Relaxed structures from a DFT study of Au on Si's site in Si (Fd-3m)

They can include metastable forms, forms that only their symmetry keeps from distorting, and reference structures, such as a clean host or a free molecule. Many lattices were held, and may come from another functional.

A supercell with the defect (1 Au and 63 Si atoms, charge +1), relaxed in r2SCAN:
64
Lattice="0 0 10.8796 0 -10.8796 0 10.8796 0 0" pbc="T T T"
Au 0.681 -10.201 0.683
Si 6.121 -10.2 0.683
Si 3.406 -7.475 0.695
Si 8.836 -7.475 0.672
Si 0.681 -4.76 0.683
Si 6.121 -4.76 0.683
Si 3.406 -2.045 0.672
Si 8.836 -2.045 0.694
Si 4.765 -8.843 2.04
Si 2.039 -6.116 2.04
Si 10.204 -3.404 2.04
Si 7.477 -0.678 2.04
Si 10.158 -8.797 2.086
Si 7.476 -6.115 2.051
Si 4.766 -3.405 2.051
Si 2.084 -0.723 2.086
Si 3.407 -10.188 3.408
Si 8.836 -10.212 3.408
Si 0.693 -7.475 3.408
Si 6.121 -7.481 3.402
Si 3.4 -4.761 3.402
Si 8.842 -4.76 3.402
Si 0.67 -2.045 3.408
Si 6.122 -2.039 3.402
Si 2.039 -8.843 4.767
Si 7.476 -8.832 4.768
Si 4.761 -6.12 4.763
Si 10.193 -6.115 4.768
Si 2.049 -3.405 4.768
Si 7.481 -3.4 4.763
Si 4.766 -0.689 4.768
Si 10.204 -0.678 4.767
Si 0.681 -10.2 6.123
Si 6.121 -10.2 6.123
Si 3.4 -7.481 6.122
Si 8.842 -7.481 6.123
Si 0.681 -4.76 6.123
Si 6.121 -4.76 6.123
Si 3.4 -2.039 6.123
Si 8.842 -2.039 6.122
Si 4.766 -8.832 7.478
Si 10.204 -8.843 7.479
Si 2.049 -6.115 7.478
Si 7.481 -6.12 7.483
Si 4.761 -3.4 7.483
Si 10.193 -3.405 7.478
Si 2.039 -0.678 7.479
Si 7.476 -0.689 7.478
Si 3.406 -10.212 8.837
Si 8.836 -10.188 8.837
Si 0.67 -7.475 8.838
Si 6.122 -7.481 8.844
Si 3.4 -4.76 8.844
Si 8.842 -4.761 8.844
Si 0.693 -2.046 8.837
Si 6.12 -2.04 8.844
Si 2.085 -8.797 10.16
Si 7.477 -8.843 10.205
Si 4.766 -6.115 10.194
Si 10.204 -6.116 10.205
Si 2.039 -3.404 10.205
Si 7.476 -3.405 10.194
Si 4.765 -0.678 10.205
Si 10.157 -0.724 10.159

A supercell with the defect (1 Au and 215 Si atoms, charge +1), relaxed in r2SCAN:
216
Lattice="0 0 16.3194 0 -16.3194 0 16.3194 0 0" pbc="T T T"
Si 3.44 -2.078 0.645
Si 6.128 -15.646 0.673
Si 11.558 -15.635 0.684
Si 3.367 -12.956 0.697
Si 8.841 -12.92 0.681
Si 14.232 -12.873 0.72
Si 0.676 -10.2 0.684
Si 6.109 -10.213 0.686
Si 11.536 -10.176 0.686
Si 3.401 -7.484 0.677
Si 8.835 -7.475 0.683
Si 14.28 -7.481 0.681
Si 0.687 -4.767 0.673
Si 6.133 -4.773 0.669
Si 11.573 -4.749 0.687
Si 8.844 -2.042 0.677
Si 14.314 -2.005 0.699
Au 0.598 -15.551 0.763
Si 4.77 -14.285 2.034
Si 10.199 -14.274 2.046
Si 2.014 -11.572 2.047
Si 7.48 -11.561 2.041
Si 4.753 -8.845 2.04
Si 10.185 -8.825 2.045
Si 15.634 -8.84 2.045
Si 2.04 -6.126 2.038
Si 7.481 -6.121 2.04
Si 12.921 -6.12 2.041
Si 4.784 -3.424 2.036
Si 10.204 -3.394 2.041
Si 15.645 -3.409 2.034
Si 2.095 -0.731 1.967
Si 7.486 -0.68 2.038
Si 12.929 -0.655 2.049
Si 15.543 -14.193 2.135
Si 12.879 -11.52 2.057
Si 3.368 -15.62 3.366
Si 8.841 -15.638 3.4
Si 0.64 -12.874 3.446
Si 6.121 -12.918 3.401
Si 11.545 -12.908 3.412
Si 3.391 -10.208 3.396
Si 8.832 -10.194 3.403
Si 14.268 -10.186 3.412
Si 0.679 -7.481 3.399
Si 6.116 -7.48 3.396
Si 11.554 -7.472 3.403
Si 3.398 -4.758 3.389
Si 8.839 -4.757 3.397
Si 14.278 -4.76 3.401
Si 0.661 -2.005 3.365
Si 6.119 -2.039 3.389
Si 11.566 -2.033 3.398
Si 14.228 -15.601 3.451
Si 2.014 -14.271 4.75
Si 2.045 -3.383 4.739
Si 4.745 -0.686 4.74
Si 7.48 -14.279 4.758
Si 12.876 -14.263 4.803
Si 4.753 -11.563 4.757
Si 10.187 -11.551 4.768
Si 15.623 -11.52 4.8
Si 2.034 -8.844 4.76
Si 7.473 -8.837 4.761
Si 12.912 -8.827 4.768
Si 4.757 -6.12 4.757
Si 10.197 -6.113 4.762
Si 15.639 -6.12 4.758
Si 7.48 -3.398 4.757
Si 12.922 -3.394 4.757
Si 10.203 -0.674 4.761
Si 15.631 -0.655 4.75
Si 0.676 -15.636 6.121
Si 6.109 -15.633 6.107
Si 11.535 -15.633 6.145
Si 3.392 -12.922 6.113
Si 8.832 -12.917 6.126
Si 14.267 -12.908 6.134
Si 0.673 -10.177 6.143
Si 6.114 -10.2 6.119
Si 11.555 -10.195 6.124
Si 3.397 -7.482 6.113
Si 8.837 -7.478 6.119
Si 14.277 -7.472 6.126
Si 6.119 -4.76 6.113
Si 11.56 -4.754 6.119
Si 0.674 -4.749 6.106
Si 3.394 -2.034 6.113
Si 8.842 -2.038 6.114
Si 14.282 -2.033 6.113
Si 4.754 -14.279 7.475
Si 10.184 -14.274 7.495
Si 15.634 -14.274 7.48
Si 2.034 -11.559 7.476
Si 7.473 -11.558 7.482
Si 12.912 -11.551 7.493
Si 4.756 -8.84 7.478
Si 10.196 -8.836 7.483
Si 15.635 -8.825 7.494
Si 2.042 -6.117 7.471
Si 7.479 -6.119 7.478
Si 12.918 -6.113 7.483
Si 4.761 -3.401 7.471
Si 10.201 -3.396 7.479
Si 15.639 -3.394 7.475
Si 2.036 -0.677 7.477
Si 7.477 -0.682 7.471
Si 12.919 -0.674 7.477
Si 3.402 -15.642 8.835
Si 8.835 -15.636 8.844
Si 14.28 -15.638 8.838
Si 0.679 -12.92 8.838
Si 6.116 -12.923 8.839
Si 11.554 -12.917 8.847
Si 3.397 -10.205 8.837
Si 8.838 -10.2 8.842
Si 14.277 -10.193 8.847
Si 0.677 -7.475 8.844
Si 6.119 -7.483 8.837
Si 11.56 -7.478 8.842
Si 3.403 -4.764 8.83
Si 8.842 -4.76 8.837
Si 14.283 -4.757 8.84
Si 0.683 -2.042 8.836
Si 6.124 -2.043 8.83
Si 11.565 -2.038 8.838
Si 2.04 -14.281 10.193
Si 7.482 -14.279 10.197
Si 12.921 -14.278 10.2
Si 4.758 -11.562 10.199
Si 10.197 -11.558 10.207
Si 15.639 -11.561 10.2
Si 2.042 -8.848 10.202
Si 7.479 -8.841 10.2
Si 12.918 -8.837 10.207
Si 4.762 -6.124 10.195
Si 10.201 -6.119 10.201
Si 15.64 -6.121 10.199
Si 2.043 -3.407 10.188
Si 7.484 -3.402 10.196
Si 12.922 -3.398 10.2
Si 4.767 -0.683 10.188
Si 10.208 -0.682 10.202
Si 15.641 -0.68 10.193
Si 6.135 -15.65 11.544
Si 0.69 -4.773 11.547
Si 3.415 -2.055 11.538
Si 0.687 -15.646 11.552
Si 11.573 -15.633 11.57
Si 3.399 -12.93 11.56
Si 8.84 -12.922 11.563
Si 14.278 -12.918 11.559
Si 0.674 -10.213 11.57
Si 6.119 -10.206 11.56
Si 11.561 -10.2 11.566
Si 3.403 -7.489 11.556
Si 8.843 -7.483 11.56
Si 14.283 -7.48 11.563
Si 6.126 -4.767 11.553
Si 11.566 -4.759 11.56
Si 8.85 -2.043 11.556
Si 14.29 -2.038 11.561
Si 4.787 -14.282 12.892
Si 10.204 -14.278 12.926
Si 15.646 -14.285 12.909
Si 2.046 -11.58 12.935
Si 7.48 -11.561 12.922
Si 12.923 -11.563 12.926
Si 4.761 -8.848 12.918
Si 10.201 -8.84 12.923
Si 15.639 -8.845 12.926
Si 2.043 -6.131 12.913
Si 7.484 -6.124 12.918
Si 12.922 -6.119 12.922
Si 4.768 -3.408 12.911
Si 10.208 -3.401 12.919
Si 15.643 -3.423 12.896
Si 2.057 -0.696 12.887
Si 7.492 -0.683 12.912
Si 12.939 -0.685 12.935
Si 3.444 -15.674 14.235
Si 0.715 -2.077 14.241
Si 8.844 -15.642 14.278
Si 14.313 -15.619 14.312
Si 0.663 -12.956 14.313
Si 6.119 -12.93 14.28
Si 11.566 -12.922 14.287
Si 3.394 -10.207 14.285
Si 8.842 -10.205 14.282
Si 14.283 -10.208 14.288
Si 0.683 -7.484 14.278
Si 6.123 -7.489 14.276
Si 11.566 -7.482 14.282
Si 3.414 -4.78 14.265
Si 8.85 -4.764 14.277
Si 14.29 -4.758 14.281
Si 6.141 -2.056 14.264
Si 11.566 -2.034 14.286
Si 2.098 -14.359 15.582
Si 7.486 -14.281 15.639
Si 4.744 -11.58 15.634
Si 10.203 -11.559 15.645
Si 2.036 -8.843 15.643
Si 7.477 -8.848 15.637
Si 12.92 -8.844 15.645
Si 4.766 -6.131 15.636
Si 10.209 -6.117 15.638
Si 15.641 -6.126 15.64
Si 2.056 -3.43 15.623
Si 7.492 -3.407 15.636
Si 12.94 -3.383 15.635
Si 4.793 -0.696 15.622
Si 10.202 -0.676 15.643
Si 15.712 -0.73 15.586
Si 12.929 -14.271 15.665
Si 15.632 -11.572 15.665

A supercell with the defect (1 Au and 63 Si atoms, charge +1), relaxed in HSE06 with r2SCAN's correction to the forces for the k-mesh:
64
Lattice="0 0 10.8634 0 -10.8634 0 10.8634 0 0" pbc="T T T"
Au 0.68 -10.185 0.678
Si 6.112 -10.185 0.678
Si 3.403 -7.463 0.693
Si 8.82 -7.463 0.663
Si 0.68 -4.754 0.678
Si 6.112 -4.754 0.678
Si 3.403 -2.045 0.663
Si 8.82 -2.045 0.693
Si 4.758 -8.828 2.036
Si 2.034 -6.104 2.036
Si 7.463 -6.105 2.047
Si 4.757 -3.399 2.047
Si 10.186 -3.4 2.036
Si 7.462 -0.676 2.036
Si 10.131 -8.773 2.091
Si 2.089 -0.731 2.091
Si 3.403 -10.17 3.401
Si 8.82 -10.201 3.401
Si 0.695 -7.463 3.401
Si 6.111 -7.47 3.394
Si 3.396 -4.754 3.394
Si 8.828 -4.753 3.394
Si 0.665 -2.045 3.401
Si 6.112 -2.038 3.394
Si 2.034 -8.828 4.76
Si 7.463 -8.816 4.759
Si 4.752 -6.109 4.754
Si 10.174 -6.105 4.759
Si 2.045 -3.399 4.759
Si 7.467 -3.394 4.754
Si 4.757 -0.687 4.759
Si 10.186 -0.676 4.76
Si 0.68 -10.185 6.11
Si 6.112 -10.185 6.11
Si 3.396 -7.47 6.109
Si 8.828 -7.47 6.11
Si 0.68 -4.754 6.11
Si 6.112 -4.754 6.11
Si 3.396 -2.038 6.11
Si 8.828 -2.038 6.109
Si 4.757 -8.816 7.465
Si 10.186 -8.828 7.464
Si 2.045 -6.105 7.465
Si 7.467 -6.109 7.469
Si 4.752 -3.394 7.469
Si 10.174 -3.399 7.465
Si 2.034 -0.676 7.464
Si 7.463 -0.687 7.465
Si 3.403 -10.201 8.818
Si 8.82 -10.17 8.818
Si 0.665 -7.463 8.818
Si 6.112 -7.47 8.826
Si 3.396 -4.753 8.826
Si 8.828 -4.754 8.826
Si 0.695 -2.045 8.818
Si 6.111 -2.038 8.826
Si 2.089 -8.773 10.133
Si 10.131 -0.731 10.133
Si 7.462 -8.828 10.188
Si 4.757 -6.105 10.176
Si 10.186 -6.104 10.188
Si 2.034 -3.4 10.188
Si 7.463 -3.399 10.176
Si 4.758 -0.676 10.188

A supercell with the defect (1 Au and 63 Si atoms, charge +1), relaxed in PBEsol with r2SCAN's correction to the forces for the k-mesh:
64
Lattice="0 0 10.8716 0 -10.8716 0 10.8716 0 0" pbc="T T T"
Au 0.68 -10.193 0.679
Si 6.116 -10.193 0.679
Si 3.402 -7.471 0.689
Si 8.83 -7.471 0.668
Si 0.68 -4.757 0.679
Si 6.116 -4.757 0.679
Si 3.402 -2.043 0.668
Si 8.83 -2.043 0.689
Si 4.758 -8.835 2.036
Si 2.034 -6.111 2.036
Si 7.469 -6.11 2.047
Si 4.76 -3.401 2.047
Si 10.194 -3.4 2.036
Si 7.47 -0.675 2.036
Si 10.156 -8.797 2.074
Si 2.073 -0.714 2.074
Si 3.402 -10.183 3.401
Si 8.83 -10.203 3.401
Si 0.691 -7.471 3.401
Si 6.115 -7.477 3.395
Si 3.397 -4.758 3.395
Si 8.835 -4.757 3.395
Si 0.67 -2.043 3.401
Si 6.117 -2.038 3.395
Si 2.034 -8.835 4.76
Si 7.469 -8.824 4.762
Si 4.755 -6.115 4.757
Si 10.183 -6.11 4.762
Si 2.045 -3.401 4.762
Si 7.474 -3.396 4.757
Si 4.76 -0.686 4.762
Si 10.194 -0.675 4.76
Si 0.68 -10.193 6.114
Si 6.116 -10.193 6.114
Si 3.397 -7.477 6.114
Si 8.835 -7.477 6.115
Si 0.68 -4.757 6.114
Si 6.116 -4.757 6.114
Si 3.397 -2.038 6.115
Si 8.835 -2.038 6.114
Si 4.76 -8.824 7.471
Si 10.194 -8.835 7.472
Si 2.045 -6.11 7.471
Si 7.474 -6.115 7.475
Si 4.755 -3.396 7.475
Si 10.183 -3.401 7.471
Si 2.034 -0.675 7.472
Si 7.469 -0.686 7.471
Si 3.402 -10.203 8.828
Si 8.83 -10.183 8.828
Si 0.67 -7.471 8.828
Si 6.117 -7.477 8.834
Si 3.397 -4.757 8.834
Si 8.835 -4.758 8.834
Si 0.691 -2.043 8.828
Si 6.115 -2.038 8.834
Si 2.073 -8.797 10.158
Si 7.47 -8.835 10.196
Si 4.76 -6.11 10.185
Si 10.194 -6.111 10.196
Si 2.034 -3.4 10.196
Si 7.469 -3.401 10.185
Si 4.758 -0.675 10.196
Si 10.156 -0.714 10.158
